Relaxed structures from a DFT study of interstitial N in GaP (F-43m)

They can include metastable forms and reference structures, such as a clean host or a free molecule. Learned potentials proposed many of the starting structures, and made any amorphous part.

A periodic cell (Ga27NP27, charge -3), relaxed in r2SCAN:
55
Lattice="-8.178 0 8.178 0 8.178 8.178 -8.178 8.178 0" pbc="T T T"
Ga -0.018 0.024 0.015
Ga -2.752 2.748 0.049
Ga -5.473 5.464 0.067
Ga -2.741 0.07 2.743
Ga -8.141 5.467 2.737
Ga -5.461 8.153 2.745
Ga -0.051 2.747 2.753
P -4.101 4.096 4.103
P -6.837 6.839 4.114
P -9.537 9.542 4.119
Ga -5.466 0.066 5.469
Ga -8.156 2.746 5.455
Ga -5.47 5.469 5.472
Ga -0.064 5.463 5.475
Ga -2.744 8.155 5.46
Ga -10.91 10.911 5.474
Ga -8.196 8.177 5.553
P -6.838 4.106 6.842
P -9.628 6.745 6.754
P -4.109 6.837 6.841
P -12.265 9.539 6.848
P -6.777 9.593 6.781
P -9.538 12.263 6.85
Ga -2.734 5.463 8.147
Ga -5.456 2.741 8.157
Ga -8.188 5.553 8.195
Ga -10.828 8.176 8.189
Ga -5.553 8.175 8.2
Ga -8.191 10.823 8.196
P -12.266 12.283 9.394
P -9.543 4.107 9.545
P -12.272 6.838 9.545
P -4.115 9.542 9.539
P -6.846 12.265 9.541
P -6.745 6.739 9.638
P -14.998 9.562 9.567
P -9.602 9.59 9.61
P -9.558 15.005 9.562
Ga -8.182 8.174 10.831
Ga -10.911 5.47 10.912
Ga -5.473 10.911 10.91
Ga -11.132 11.138 11.133
Ga -13.41 13.422 11.15
P -9.543 6.837 12.275
P -12.282 9.398 12.279
P -6.843 9.54 12.27
P -15.167 12.286 12.299
N -12.275 12.262 12.291
P -9.392 12.29 12.265
P -12.279 15.18 12.284
Ga -13.431 11.134 13.435
Ga -11.142 13.431 13.42
P -9.566 9.565 14.997
P -15.005 15.005 15.008
P -12.297 12.292 15.172

A periodic cell (Ga27NP27, charge -1), relaxed in r2SCAN:
55
Lattice="-8.178 0 8.178 0 8.178 8.178 -8.178 8.178 0" pbc="T T T"
Ga -2.719 2.731 0.016
Ga -5.433 2.735 2.743
Ga -8.172 5.456 2.738
Ga -10.872 8.167 2.727
Ga -5.449 8.219 2.77
Ga -8.25 10.861 2.817
P -4.061 4.089 4.112
P -6.804 6.811 4.11
P -9.566 9.465 4.129
Ga -8.18 2.754 5.464
Ga -5.426 5.463 5.474
Ga -8.189 8.128 5.502
Ga -13.586 8.22 5.457
Ga -10.877 10.892 5.469
Ga -5.508 10.771 5.644
P -9.383 12.237 6.722
P -6.801 4.102 6.833
P -4.026 6.813 6.812
P -12.251 9.566 6.849
P -9.569 6.774 6.855
P -6.835 9.402 6.952
Ga -10.688 13.644 8.024
Ga -8.169 5.438 8.214
Ga -13.613 5.473 8.204
Ga -5.414 8.105 8.236
Ga -16.277 8.243 8.205
Ga -10.891 8.194 8.211
Ga -8.172 10.866 8.227
Ga -13.587 10.975 8.23
P -12.044 12.344 9.331
P -9.473 15.02 9.52
P -9.535 4.068 9.58
P -12.262 6.837 9.586
P -6.807 6.798 9.577
P -4.074 9.527 9.562
P -14.961 9.616 9.593
P -9.563 9.559 9.605
P -6.801 12.268 9.555
Ga -5.154 5.583 10.669
Ga -10.878 5.468 10.928
Ga -8.162 8.195 10.919
Ga -11.018 10.982 10.932
N -13.719 12.153 11.439
P -9.498 6.819 12.29
P -12.281 9.566 12.33
P -6.803 9.562 12.286
P -9.557 12.279 12.275
P -12.225 15.043 12.272
P -15.012 12.008 12.414
Ga -10.882 8.201 13.615
Ga -16.209 13.645 13.572
Ga -10.946 13.612 13.635
P -9.519 9.554 15.01
P -12.294 12.243 15.029
P -14.941 15.035 15.004

A periodic cell (Ga27NP27, charge +1), relaxed in r2SCAN:
55
Lattice="-8.178 0 8.178 0 8.178 8.178 -8.178 8.178 0" pbc="T T T"
Ga -5.447 2.811 2.654
Ga -5.435 8.124 2.711
Ga -8.219 10.743 2.688
P -4.085 4.093 4.084
P -6.82 6.796 4.088
P -9.591 9.47 4.13
Ga -2.66 2.807 5.443
Ga -2.709 8.125 5.436
Ga -8.182 13.5 5.38
Ga -5.458 0.799 5.456
Ga -8.255 2.816 5.461
Ga -5.452 5.454 5.454
Ga -8.197 8.124 5.473
Ga -5.454 10.805 5.453
P -6.821 4.095 6.823
P -9.558 6.754 6.834
P -4.086 6.798 6.821
P -6.833 9.477 6.834
P -12.134 9.721 6.949
P -9.508 12.278 6.852
Ga -5.458 2.811 8.249
Ga -8.199 5.408 8.21
Ga -10.895 8.116 8.194
Ga -5.474 8.124 8.196
Ga -2.689 10.749 8.218
Ga -8.177 10.859 8.178
Ga -5.374 13.508 8.183
Ga -10.896 13.64 8.191
P -9.54 3.993 9.544
P -12.256 6.751 9.527
P -14.952 9.473 9.493
P -6.852 12.287 9.503
P -9.546 15.014 9.541
P -6.821 6.752 9.57
P -9.539 9.506 9.551
P -4.131 9.474 9.588
P -12.233 12.283 9.583
Ga -10.876 5.406 10.883
Ga -8.184 8.113 10.904
Ga -10.908 10.862 10.914
Ga -13.706 13.503 10.91
Ga -8.193 13.644 10.892
Ga -11.045 16.29 11.039
P -6.951 9.73 12.138
P -15.035 12.087 12.231
P -9.585 12.294 12.236
P -9.519 6.75 12.264
P -12.251 9.475 12.254
P -12.497 14.707 12.504
N -13.638 15.267 13.626
Ga -10.904 13.512 13.718
P -14.764 14.703 14.763
P -9.494 9.475 14.957
P -12.231 12.09 15.034
Ga -16.221 16.285 16.22

A periodic cell (Ga27NP27, charge -2, atomic moments summing to 0.7 μB), relaxed in r2SCAN:
55
Lattice="-8.178 0 8.178 0 8.178 8.178 -8.178 8.178 0" pbc="T T T"
Ga -0.015 0.019 0.017
Ga -2.74 2.751 0.027
Ga -5.482 5.461 0.041
Ga -2.731 0.087 2.735
Ga -5.467 2.739 2.737
Ga -0.022 2.748 2.745
Ga -8.175 5.458 2.729
Ga -2.734 5.463 2.736
Ga -5.478 8.133 2.734
P -4.1 4.098 4.104
P -6.845 6.813 4.105
P -9.53 9.563 4.109
Ga -5.474 0.085 5.476
Ga -8.183 2.745 5.463
Ga -2.734 2.739 5.469
Ga -5.467 5.463 5.468
Ga -0.034 5.459 5.484
Ga -2.731 8.134 5.478
Ga -8.193 8.183 5.518
P -6.832 4.099 6.832
P -9.609 6.776 6.773
P -4.102 6.813 6.846
P -12.272 9.561 6.849
P -6.791 9.585 6.799
P -9.545 12.273 6.84
Ga -5.463 2.743 8.176
Ga -8.187 5.532 8.191
Ga -2.724 5.457 8.172
Ga -10.865 8.182 8.19
Ga -5.513 8.182 8.2
Ga -8.192 10.863 8.198
P -12.267 12.28 9.448
P -12.28 6.817 9.543
P -4.104 9.565 9.536
P -9.544 4.103 9.551
P -6.763 6.769 9.619
P -14.997 9.551 9.565
P -9.589 9.583 9.596
P -6.837 12.275 9.553
P -9.56 15.014 9.562
Ga -8.183 8.179 10.868
Ga -11.101 11.032 11.092
Ga -13.435 13.494 11.124
P -9.538 6.815 12.284
P -12.283 9.375 12.284
P -6.847 9.564 12.277
P -15.106 12.283 12.301
N -12.279 12.286 12.285
P -9.459 12.282 12.268
P -12.279 15.205 12.284
Ga -11.127 13.498 13.445
Ga -13.467 11.034 13.473
P -9.564 9.552 15.002
P -15.002 15.014 15.006
P -12.298 12.286 15.116

A periodic cell (Ga27NP27, atomic moments summing to 0.6 μB), relaxed in r2SCAN:
55
Lattice="-8.178 0 8.178 0 8.178 8.178 -8.178 8.178 0" pbc="T T T"
Ga -5.426 2.734 2.738
Ga -8.155 5.463 2.733
Ga -10.872 8.157 2.72
Ga -8.282 10.777 2.763
P -4.065 4.09 4.109
P -6.789 6.815 4.105
P -9.577 9.45 4.139
Ga -8.152 2.748 5.469
Ga -10.885 5.435 5.472
Ga -5.421 5.465 5.472
Ga -8.168 8.13 5.496
Ga -13.591 8.211 5.467
Ga -10.891 10.896 5.464
Ga -5.441 10.785 5.585
P -6.78 4.097 6.837
P -4.031 6.827 6.805
P -9.446 12.242 6.763
P -9.531 6.778 6.869
P -6.81 9.445 6.907
P -12.243 9.556 6.851
Ga -10.751 13.647 8.066
Ga -10.885 2.728 8.194
Ga -8.138 5.434 8.222
Ga -13.611 5.465 8.194
Ga -5.404 8.135 8.214
Ga -16.295 8.222 8.192
Ga -10.881 8.184 8.206
Ga -8.148 10.893 8.204
Ga -13.586 10.951 8.222
P -12.077 12.319 9.397
P -9.481 15.009 9.523
P -9.521 4.075 9.582
P -12.248 6.82 9.567
P -6.78 6.809 9.575
P -9.52 9.548 9.569
P -4.064 9.532 9.561
P -14.961 9.579 9.582
P -6.789 12.271 9.553
Ga -5.139 5.616 10.72
Ga -10.883 5.458 10.928
Ga -13.609 8.196 10.93
Ga -8.14 8.2 10.919
Ga -10.905 10.944 10.903
N -13.941 12.201 11.481
P -9.522 6.848 12.265
P -12.257 9.573 12.284
P -6.785 9.557 12.288
P -9.518 12.275 12.276
P -12.196 15.033 12.307
P -15.206 12.017 12.495
Ga -8.155 5.529 13.636
Ga -10.881 8.217 13.617
P -9.511 9.558 15.005
P -12.27 12.256 15.012
P -14.949 15.022 15.004

A periodic cell (Ga27NP27, atomic moments summing to 0.5 μB), relaxed in r2SCAN:
55
Lattice="-8.178 0 8.178 0 8.178 8.178 -8.178 8.178 0" pbc="T T T"
Ga -2.734 5.424 2.716
Ga -5.478 8.108 2.709
Ga -8.179 10.886 2.727
Ga -8.238 5.664 2.784
P -4.093 4.069 4.097
P -6.792 6.838 4.142
P -9.541 9.525 4.093
Ga -10.838 5.701 5.361
Ga -5.455 5.421 5.466
Ga -2.734 8.101 5.463
Ga -8.141 8.228 5.485
Ga -10.904 10.89 5.454
Ga -8.167 13.598 5.46
P -6.821 4.041 6.816
P -9.487 6.848 6.841
P -4.096 6.762 6.847
P -12.264 9.512 6.813
P -9.543 12.243 6.826
P -6.783 9.58 6.852
Ga -8.173 5.424 8.178
Ga -10.924 8.125 8.163
Ga -5.447 8.17 8.184
Ga -13.62 10.874 8.187
Ga -8.201 10.897 8.215
Ga -10.897 13.589 8.21
Ga -5.462 13.557 8.167
Ga -8.16 16.323 8.177
P -9.538 4.066 9.534
P -12.285 6.757 9.522
P -6.795 6.773 9.536
P -9.541 9.429 9.506
P -14.99 9.514 9.546
P -4.111 9.596 9.503
P -9.571 15.042 9.499
P -12.251 12.209 9.574
P -6.906 12.294 9.621
Ga -11.019 10.645 10.826
Ga -8.171 8.112 10.908
Ga -2.748 8.235 10.856
Ga -5.481 10.918 10.907
Ga -13.616 13.598 10.914
N -9.605 13.269 12.156
P -12.31 15.061 12.213
P -9.542 6.759 12.272
P -12.333 9.405 12.274
P -6.787 9.472 12.255
P -14.983 12.236 12.267
P -9.697 11.665 12.385
Ga -13.595 10.898 13.62
Ga -13.636 16.337 13.635
Ga -8.099 10.717 13.725
P -12.185 12.307 14.897
P -9.544 9.44 15.029
P -14.981 14.951 14.997
Ga -10.889 10.919 16.302

A periodic cell (Ga27NP27, atomic moments summing to 0.6 μB), relaxed in r2SCAN:
55
Lattice="-8.178 0 8.178 0 8.178 8.178 -8.178 8.178 0" pbc="T T T"
Ga -5.421 2.76 2.725
Ga -8.146 5.48 2.74
Ga -10.869 8.209 2.727
P -6.7 6.929 4.001
P -4.055 4.129 4.08
P -9.503 9.576 4.082
Ga -5.432 0.024 5.431
Ga -2.694 2.764 5.443
Ga -5.414 5.53 5.414
Ga -8.099 8.223 5.411
Ga -2.644 8.099 5.626
Ga -5.549 10.996 5.64
P -6.815 4.15 6.736
P -9.487 6.819 6.729
P -12.248 9.571 6.785
P -9.509 12.293 6.816
P -4.065 6.779 6.903
P -6.838 9.55 6.908
Ga -5.456 2.793 8.101
Ga -8.158 5.485 8.146
Ga -10.851 8.182 8.087
Ga -8.161 0.013 8.162
Ga -10.877 2.758 8.193
Ga -13.616 5.474 8.164
Ga -5.425 8.186 8.222
Ga -8.167 10.934 8.202
Ga -10.863 13.636 8.203
P -12.202 6.806 9.443
P -15.017 9.614 9.448
P -9.505 4.127 9.54
P -9.493 9.521 9.469
P -4.057 9.568 9.55
P -12.284 12.322 9.477
P -6.788 12.294 9.545
P -9.509 15.018 9.545
P -6.811 6.82 9.556
Ga -13.526 8.293 10.624
Ga -10.915 10.886 10.668
Ga -8.148 2.755 10.894
Ga -10.884 5.49 10.888
Ga -8.171 8.202 10.904
Ga -13.609 13.645 10.903
N -12.218 9.621 11.243
P -6.797 9.564 12.248
P -9.587 12.215 12.192
P -9.544 6.851 12.276
P -14.961 12.274 12.276
P -12.242 15.011 12.251
P -12.469 9.351 12.824
Ga -8.16 5.478 13.61
Ga -8.181 10.932 13.587
Ga -10.882 13.622 13.585
P -9.496 9.582 15.017
P -12.232 12.312 15.02
P -14.973 15.015 14.977

A periodic cell (Ga27NP27, charge -1), relaxed in r2SCAN:
55
Lattice="-8.178 0 8.178 0 8.178 8.178 -8.178 8.178 0" pbc="T T T"
Ga -2.805 2.794 0.031
Ga -0.181 0.282 0.215
Ga -2.659 0.016 2.67
Ga -5.53 8.193 2.742
Ga -2.795 5.497 2.755
Ga -0.032 2.862 2.872
P -4.122 4.078 4.114
P -6.852 6.795 4.119
P -9.561 9.567 4.123
Ga -5.496 5.422 5.482
Ga -0.007 5.512 5.512
Ga -8.204 8.183 5.473
Ga -2.779 8.189 5.492
Ga -10.939 10.896 5.501
Ga -5.465 10.912 5.464
P -6.855 4.046 6.842
P -9.561 6.795 6.824
P -4.128 6.793 6.839
P -12.305 9.496 6.797
P -6.832 9.546 6.832
P -9.555 12.271 6.826
N -15.103 8.22 7.263
Ga -8.21 5.433 8.201
Ga -10.953 8.154 8.175
Ga -5.475 8.178 8.199
Ga -13.726 10.78 8.176
Ga -8.211 10.899 8.2
Ga -10.934 13.607 8.195
Ga -5.478 13.594 8.161
P -12.346 6.819 9.549
P -9.571 9.506 9.544
P -12.308 12.206 9.512
P -9.526 14.973 9.524
P -9.595 4.125 9.596
P -6.836 6.8 9.554
P -4.109 9.547 9.559
P -6.824 12.244 9.555
P -15.08 9.681 9.743
Ga -8.203 8.164 10.926
Ga -10.926 10.891 10.908
Ga -5.49 10.882 10.934
Ga -13.617 13.612 10.887
Ga -8.191 13.604 10.917
P -12.139 14.957 12.141
P -9.584 6.828 12.308
P -12.305 9.532 12.276
P -6.812 9.487 12.288
P -9.519 12.204 12.282
P -14.987 12.347 12.344
Ga -13.495 16.28 13.477
Ga -10.886 13.598 13.609
Ga -8.188 10.805 13.693
P -14.765 14.947 14.825
P -9.691 9.607 15.046
P -12.279 12.28 14.991

A periodic cell (Ga27NP27, charge -1), relaxed in r2SCAN:
55
Lattice="-8.178 0 8.178 0 8.178 8.178 -8.178 8.178 0" pbc="T T T"
Ga -0.006 0.001 0.006
Ga -5.462 5.442 0.021
Ga -2.758 0.03 2.734
Ga -2.73 5.454 2.726
Ga -8.187 10.896 2.742
Ga -8.18 5.533 2.797
P -4.096 4.08 4.087
P -6.794 6.839 4.104
P -9.547 9.53 4.115
Ga -2.729 2.738 5.466
Ga -0.019 5.444 5.46
Ga -5.452 5.451 5.452
Ga -8.203 8.122 5.455
P -6.559 9.262 6.572
P -6.818 4.087 6.819
P -9.56 6.788 6.822
P -4.067 6.8 6.797
P -12.27 9.538 6.818
P -9.631 12.349 6.821
N -6.896 10.789 7.065
Ga -8.193 5.438 8.191
Ga -2.762 5.497 8.183
Ga -5.442 8.072 8.177
Ga -10.891 8.188 8.18
Ga -13.629 10.91 8.185
Ga -2.756 10.891 8.173
Ga -8.242 11.176 8.27
P -9.559 4.061 9.546
P -12.26 6.834 9.547
P -14.997 9.544 9.547
P -4.14 9.524 9.525
P -9.471 9.569 9.48
P -12.261 12.274 9.544
P -6.815 6.775 9.563
P -9.561 15.018 9.563
P -6.83 12.389 9.659
Ga -10.836 10.894 10.845
Ga -13.602 8.216 10.925
Ga -8.173 8.181 10.89
Ga -5.48 10.917 10.892
Ga -13.64 13.605 10.923
P -12.21 9.615 12.216
P -9.543 6.828 12.258
P -6.817 9.538 12.27
P -15.012 12.264 12.267
P -9.538 12.283 12.268
P -12.275 14.983 12.276
Ga -10.922 8.207 13.601
Ga -8.186 10.909 13.629
Ga -13.648 10.958 13.647
Ga -10.913 13.615 13.647
Ga -13.64 16.347 13.639
P -9.547 9.541 14.996
P -12.269 12.276 15.004
P -15.001 14.98 15.003

A periodic cell (Ga27NP27, charge -1), relaxed in r2SCAN:
55
Lattice="-8.178 0 8.178 0 8.178 8.178 -8.178 8.178 0" pbc="T T T"
Ga -2.734 5.428 2.714
Ga -8.172 5.652 2.712
Ga -5.447 8.163 2.731
Ga -8.175 10.887 2.719
P -4.095 4.059 4.086
P -6.763 6.858 4.108
P -9.541 9.519 4.083
Ga -10.812 5.584 5.348
Ga -5.476 5.416 5.443
Ga -2.743 8.116 5.469
Ga -8.153 8.188 5.463
Ga -10.907 10.875 5.45
Ga -8.169 13.606 5.458
P -6.836 4.016 6.782
P -4.104 6.749 6.835
P -9.507 6.819 6.829
P -12.267 9.499 6.814
P -6.797 9.559 6.831
P -9.541 12.236 6.819
Ga -8.177 5.404 8.151
Ga -10.911 8.117 8.17
Ga -5.452 8.159 8.176
Ga -0.006 8.173 8.166
Ga -13.619 10.889 8.175
Ga -8.186 10.886 8.205
Ga -10.893 13.593 8.206
Ga -5.504 13.555 8.225
P -9.546 4.06 9.527
P -6.793 6.747 9.521
P -12.291 6.781 9.543
P -9.532 9.448 9.51
P -14.986 9.521 9.535
P -4.105 9.563 9.517
P -9.559 15.047 9.479
P -12.226 12.19 9.573
P -6.903 12.281 9.623
Ga -8.162 8.11 10.888
Ga -2.745 8.185 10.871
Ga -10.923 10.712 10.894
Ga -5.48 10.89 10.903
Ga -13.604 13.579 10.904
N -9.473 13.348 12.116
P -12.294 15.005 12.233
P -9.543 6.774 12.268
P -12.302 9.455 12.286
P -6.789 9.46 12.253
P -14.982 12.236 12.272
P -9.858 11.804 12.58
Ga -8.161 10.732 13.647
Ga -13.633 16.304 13.635
Ga -13.578 10.913 13.651
P -9.556 9.463 15.016
P -12.266 12.349 14.987
P -14.998 14.963 15.015
Ga -10.926 10.916 16.296

A periodic cell (Ga64NP64, charge -1), relaxed in r2SCAN:
129
Lattice="-10.904 0 10.904 0 10.904 10.904 -10.904 10.904 0" pbc="T T T"
Ga -5.435 2.725 2.717
Ga -13.583 10.907 2.695
P -4.07 4.073 4.088
P -6.807 6.803 4.089
P -9.538 9.536 4.088
P -12.239 12.271 4.072
Ga -8.161 2.716 5.444
Ga -5.435 5.44 5.448
Ga -8.171 8.174 5.45
Ga -16.302 10.927 5.432
Ga -13.641 13.579 5.446
Ga -10.901 10.905 5.453
Ga -8.179 13.649 5.469
Ga -11.011 16.269 5.541
P -6.802 4.08 6.814
P -9.534 6.808 6.814
P -4.072 6.797 6.818
P -12.265 9.536 6.812
P -6.805 9.533 6.818
P -14.975 12.249 6.818
P -9.538 12.26 6.822
P -12.338 14.884 6.856
Ga -8.157 0.005 8.161
Ga -10.899 2.725 8.173
Ga -8.169 5.445 8.177
Ga -10.899 8.177 8.176
Ga -5.435 8.167 8.175
Ga -13.642 10.872 8.194
Ga -8.171 10.901 8.181
Ga -16.345 13.614 8.174
Ga -10.918 13.574 8.214
Ga -13.635 16.323 8.192
Ga -8.245 16.213 8.336
P -9.534 4.085 9.542
P -12.262 6.811 9.538
P -6.8 6.805 9.541
P -15.017 9.506 9.539
P -9.532 9.532 9.546
P -4.052 9.524 9.525
P -17.713 12.265 9.542
P -6.79 12.256 9.535
P -12.224 17.671 9.519
P -12.279 12.215 9.568
P -14.997 14.967 9.553
P -9.571 14.845 9.669
Ga -13.559 19.053 10.844
Ga -13.617 2.73 10.897
Ga -10.896 5.453 10.908
Ga -13.634 8.168 10.907
Ga -8.159 8.175 10.906
Ga -21.776 10.909 10.887
Ga -16.354 10.894 10.903
Ga -10.903 10.87 10.931
Ga -5.416 10.899 10.874
Ga -19.066 13.632 10.909
Ga -13.628 13.608 10.915
Ga -16.348 16.342 10.908
Ga -10.906 16.309 10.935
Ga -8.155 13.547 10.96
P -6.771 9.544 12.239
P -14.896 17.695 12.183
P -12.236 20.435 12.235
P -12.251 4.085 12.271
P -14.993 6.797 12.268
P -9.523 6.81 12.269
P -17.72 9.533 12.27
P -12.265 9.507 12.29
P -9.53 12.218 12.296
P -20.434 12.276 12.271
P -14.994 12.252 12.276
P -4.069 12.264 12.254
P -17.72 14.996 12.28
P -12.271 14.96 12.294
P -6.804 14.977 12.263
P -9.536 17.706 12.261
Ga -16.205 19.091 13.492
Ga -13.616 5.451 13.633
Ga -16.349 8.172 13.629
Ga -19.076 10.908 13.633
Ga -13.625 10.893 13.636
Ga -8.152 10.884 13.625
Ga -16.35 13.631 13.636
Ga -10.891 13.604 13.639
Ga -13.633 16.335 13.64
Ga -8.17 16.345 13.622
Ga -10.896 19.074 13.622
Ga -10.879 8.154 13.655
Ga -21.763 13.664 13.651
Ga -19.052 16.396 13.666
P -17.53 17.769 14.806
P -12.253 6.787 15.015
P -14.988 9.53 15.002
P -9.522 9.559 14.974
P -17.722 12.275 15.003
P -12.26 12.254 15.002
P -6.792 12.261 14.98
P -20.437 15.04 15.034
P -15.009 14.999 15.014
P -9.532 14.983 14.992
P -12.264 17.713 14.986
P -14.948 20.459 14.954
Ga -7.904 8.316 16.121
Ga -13.632 13.628 16.347
Ga -13.628 19.081 16.346
Ga -13.611 8.168 16.36
Ga -16.353 10.906 16.356
Ga -10.887 10.894 16.355
Ga -16.414 16.403 16.354
Ga -10.901 16.351 16.351
N -19.285 17.704 16.967
P -12.24 9.527 17.723
P -14.986 12.266 17.718
P -9.531 12.269 17.714
P -17.743 15.014 17.745
P -12.267 14.99 17.715
P -14.997 17.721 17.706
P -17.657 20.52 17.69
P -20.559 17.431 17.905
Ga -16.396 19.065 19.045
Ga -13.611 10.898 19.061
Ga -16.364 13.641 19.059
Ga -13.635 16.359 19.075
Ga -21.77 19.042 19.069
P -12.258 12.263 20.438
P -14.989 14.988 20.438
P -17.745 17.692 20.434
P -20.425 20.445 20.425
Ga -16.36 16.355 21.794
Ga -19.077 19.075 21.797

A periodic cell (Ga64NP64, charge +1), relaxed in r2SCAN:
129
Lattice="-10.904 0 10.904 0 10.904 10.904 -10.904 10.904 0" pbc="T T T"
Ga -5.418 5.386 0.034
Ga -8.114 8.104 0.019
Ga -2.727 0.018 2.724
Ga -8.167 5.489 2.694
Ga -10.9 8.219 2.697
Ga -5.451 2.708 2.756
P -4.092 4.095 4.092
P -6.814 6.843 4.072
P -9.539 9.566 4.072
P -12.268 12.271 4.087
Ga -2.758 2.704 5.449
Ga -8.174 2.883 5.376
Ga -0.034 5.385 5.417
Ga -10.924 5.529 5.431
Ga -5.436 5.498 5.433
Ga -8.172 8.211 5.438
Ga -13.659 8.22 5.456
Ga -10.904 10.912 5.451
Ga -5.607 0.006 5.602
P -6.813 4.167 6.81
P -4.072 6.841 6.81
P -9.551 6.866 6.804
P -12.283 9.566 6.817
P -6.809 9.562 6.81
P -9.543 12.273 6.812
P -12.295 14.965 6.811
P -15.042 12.276 6.852
Ga -0.021 8.102 8.113
Ga -8.184 0.838 8.178
Ga -10.981 2.885 8.183
Ga -5.38 2.882 8.17
Ga -13.662 5.49 8.189
Ga -8.18 5.531 8.175
Ga -2.699 5.485 8.165
Ga -16.336 8.104 8.244
Ga -10.917 8.21 8.183
Ga -5.438 8.207 8.169
Ga -13.645 10.917 8.19
Ga -8.179 10.914 8.176
Ga -10.909 13.629 8.177
Ga -5.45 13.626 8.176
Ga -8.179 16.333 8.177
P -9.545 4.168 9.543
P -12.283 6.843 9.542
P -6.808 6.866 9.547
P -15.009 9.546 9.545
P -9.545 9.561 9.546
P -4.074 9.567 9.535
P -12.278 12.278 9.545
P -6.813 12.27 9.543
P -9.545 14.985 9.544
P -12.258 17.734 9.546
P -14.951 15.081 9.572
P -17.596 12.516 9.664
Ga -10.753 0.006 10.749
Ga -13.599 2.707 10.904
Ga -10.922 5.499 10.92
Ga -5.433 5.533 10.922
Ga -13.638 8.196 10.916
Ga -8.185 8.207 10.917
Ga -2.7 8.219 10.895
Ga -16.348 10.903 10.911
Ga -10.909 10.92 10.907
Ga -5.451 10.911 10.904
Ga -8.18 13.626 10.907
Ga -13.624 13.652 10.908
Ga -10.901 16.358 10.898
Ga -8.184 2.883 10.976
P -17.716 9.546 12.249
P -20.407 12.277 12.218
P -12.196 20.501 12.192
P -12.264 4.095 12.264
P -14.993 6.816 12.266
P -9.545 6.841 12.284
P -12.27 9.558 12.271
P -6.821 9.566 12.281
P -14.995 12.291 12.264
P -9.548 12.276 12.277
P -4.089 12.274 12.266
P -12.271 15.018 12.271
P -6.814 14.965 12.291
P -17.687 15.082 12.31
P -9.55 17.736 12.252
P -14.973 17.792 12.286
Ga -10.906 2.704 13.597
Ga -13.632 5.456 13.628
Ga -16.344 8.196 13.621
Ga -10.917 8.194 13.639
Ga -19.069 10.917 13.615
Ga -13.63 10.923 13.629
Ga -8.192 10.916 13.644
Ga -16.352 13.652 13.636
Ga -10.909 13.651 13.624
Ga -13.63 16.391 13.629
Ga -8.19 5.486 13.658
Ga -5.46 8.219 13.656
P -9.572 15.083 14.946
P -12.269 6.811 14.991
P -9.544 9.545 15.009
P -14.989 9.558 14.989
P -17.714 12.278 14.982
P -12.264 12.289 14.995
P -6.855 12.279 15.038
P -20.449 14.965 14.965
P -14.988 15.019 14.989
P -17.713 17.735 15.002
P -12.287 17.79 14.973
P -15.067 20.502 15.064
Ga -8.242 8.103 16.336
Ga -13.621 8.194 16.342
Ga -10.911 10.902 16.349
Ga -16.352 10.92 16.351
Ga -19.082 13.629 16.351
Ga -13.635 13.651 16.35
Ga -16.362 16.358 16.358
P -9.669 12.521 17.594
P -12.25 9.545 17.715
P -14.982 12.277 17.712
P -17.715 14.985 17.714
P -12.315 15.084 17.688
P -20.482 17.625 17.681
P -15.007 17.737 17.71
P -17.942 20.22 17.943
Ga -13.616 10.916 19.066
N -19.087 20.772 19.077
P -20.223 20.219 20.22
P -12.221 12.278 20.404
P -14.968 14.965 20.445
P -17.682 17.624 20.482
